Relaxed structures: Ga4NP2Sb

In Ga4NP2Sb, every Ga atom was replaced by B, Al or In. Each began in the structure of Ga4NP2Sb, and the atoms and the lattice relaxed within its symmetry.

Ga4NP2Sb (Pmm2), relaxed in r2SCAN (VASP):
{"group": "Pmm2", "cell": {"a": 3.787, "b": 3.84, "c": 10.762}, "sites": [["Ga", "1a", 0, 0, 0.0563], ["Ga", "1a", 0, 0, 0.4814], ["Ga", "1d", 0.5, 0.5, 0.2282], ["Ga", "1d", 0.5, 0.5, 0.7368], ["N", "1b", 0, 0.5, 0.1421], ["P", "1b", 0, 0.5, 0.6088], ["P", "1c", 0.5, 0, 0.3536], ["Sb", "1c", 0.5, 0, 0.8928]]}

Ga4NP2Sb (Pmm2), relaxed in PBEsol (VASP):
{"group": "Pmm2", "cell": {"a": 3.731, "b": 3.846, "c": 10.811}, "sites": [["Ga", "1a", 0, 0, 0.0608], ["Ga", "1a", 0, 0, 0.4813], ["Ga", "1d", 0.5, 0.5, 0.2283], ["Ga", "1d", 0.5, 0.5, 0.7363], ["N", "1b", 0, 0.5, 0.1417], ["P", "1b", 0, 0.5, 0.6074], ["P", "1c", 0.5, 0, 0.3526], ["Sb", "1c", 0.5, 0, 0.8916]]}

B4NP2Sb (Pmm2), unstable to distortion according to a learned potential, relaxed in PBEsol (VASP):
{"group": "Pmm2", "cell": {"a": 3.176, "b": 3.177, "c": 9.058}, "sites": [["B", "1a", 0, 0, 0.0561], ["B", "1a", 0, 0, 0.4827], ["B", "1d", 0.5, 0.5, 0.2345], ["B", "1d", 0.5, 0.5, 0.7274], ["N", "1b", 0, 0.5, 0.1426], ["P", "1b", 0, 0.5, 0.6081], ["P", "1c", 0.5, 0, 0.3586], ["Sb", "1c", 0.5, 0, 0.8899]]}

Al4NP2Sb (Pmm2), relaxed in r2SCAN (VASP):
{"group": "Pmm2", "cell": {"a": 3.793, "b": 3.822, "c": 10.529}, "sites": [["Al", "1a", 0, 0, 0.0687], ["Al", "1a", 0, 0, 0.4765], ["Al", "1d", 0.5, 0.5, 0.2156], ["Al", "1d", 0.5, 0.5, 0.74], ["N", "1b", 0, 0.5, 0.144], ["P", "1b", 0, 0.5, 0.6079], ["P", "1c", 0.5, 0, 0.3453], ["Sb", "1c", 0.5, 0, 0.902]]}

Al4NP2Sb (Pmm2), relaxed in PBEsol (VASP):
{"group": "Pmm2", "cell": {"a": 3.728, "b": 3.842, "c": 10.598}, "sites": [["Al", "1a", 0, 0, 0.0754], ["Al", "1a", 0, 0, 0.4769], ["Al", "1d", 0.5, 0.5, 0.2152], ["Al", "1d", 0.5, 0.5, 0.7391], ["N", "1b", 0, 0.5, 0.1434], ["P", "1b", 0, 0.5, 0.6059], ["P", "1c", 0.5, 0, 0.3434], ["Sb", "1c", 0.5, 0, 0.9007]]}

In4NP2Sb (Pmm2), relaxed in r2SCAN (VASP):
{"group": "Pmm2", "cell": {"a": 4.132, "b": 4.15, "c": 11.57}, "sites": [["In", "1a", 0, 0, 0.0536], ["In", "1a", 0, 0, 0.4812], ["In", "1d", 0.5, 0.5, 0.2264], ["In", "1d", 0.5, 0.5, 0.7394], ["N", "1b", 0, 0.5, 0.1412], ["P", "1b", 0, 0.5, 0.61], ["P", "1c", 0.5, 0, 0.3532], ["Sb", "1c", 0.5, 0, 0.895]]}

In4NP2Sb (Pmm2), relaxed in PBEsol (VASP):
{"group": "Pmm2", "cell": {"a": 4.032, "b": 4.144, "c": 11.732}, "sites": [["In", "1a", 0, 0, 0.0581], ["In", "1a", 0, 0, 0.482], ["In", "1d", 0.5, 0.5, 0.2283], ["In", "1d", 0.5, 0.5, 0.7384], ["N", "1b", 0, 0.5, 0.1403], ["P", "1b", 0, 0.5, 0.6082], ["P", "1c", 0.5, 0, 0.3528], ["Sb", "1c", 0.5, 0, 0.892]]}

Al4NP2Sb (Pmm2), held on the lattice of Ga4NP2Sb, relaxed in r2SCAN (VASP):
{"group": "Pmm2", "cell": {"a": 3.787, "b": 3.839, "c": 10.763}, "sites": [["Al", "1a", 0, 0, 0.0665], ["Al", "1a", 0, 0, 0.4777], ["Al", "1d", 0.5, 0.5, 0.2181], ["Al", "1d", 0.5, 0.5, 0.7394], ["N", "1b", 0, 0.5, 0.1435], ["P", "1b", 0, 0.5, 0.608], ["P", "1c", 0.5, 0, 0.3468], ["Sb", "1c", 0.5, 0, 0.9001]]}

Al4NP2Sb (Pmm2), held on the lattice of Ga4NP2Sb, relaxed in PBEsol (VASP):
{"group": "Pmm2", "cell": {"a": 3.731, "b": 3.845, "c": 10.81}, "sites": [["Al", "1a", 0, 0, 0.0733], ["Al", "1a", 0, 0, 0.4775], ["Al", "1d", 0.5, 0.5, 0.2174], ["Al", "1d", 0.5, 0.5, 0.7383], ["N", "1b", 0, 0.5, 0.143], ["P", "1b", 0, 0.5, 0.6062], ["P", "1c", 0.5, 0, 0.3451], ["Sb", "1c", 0.5, 0, 0.8991]]}
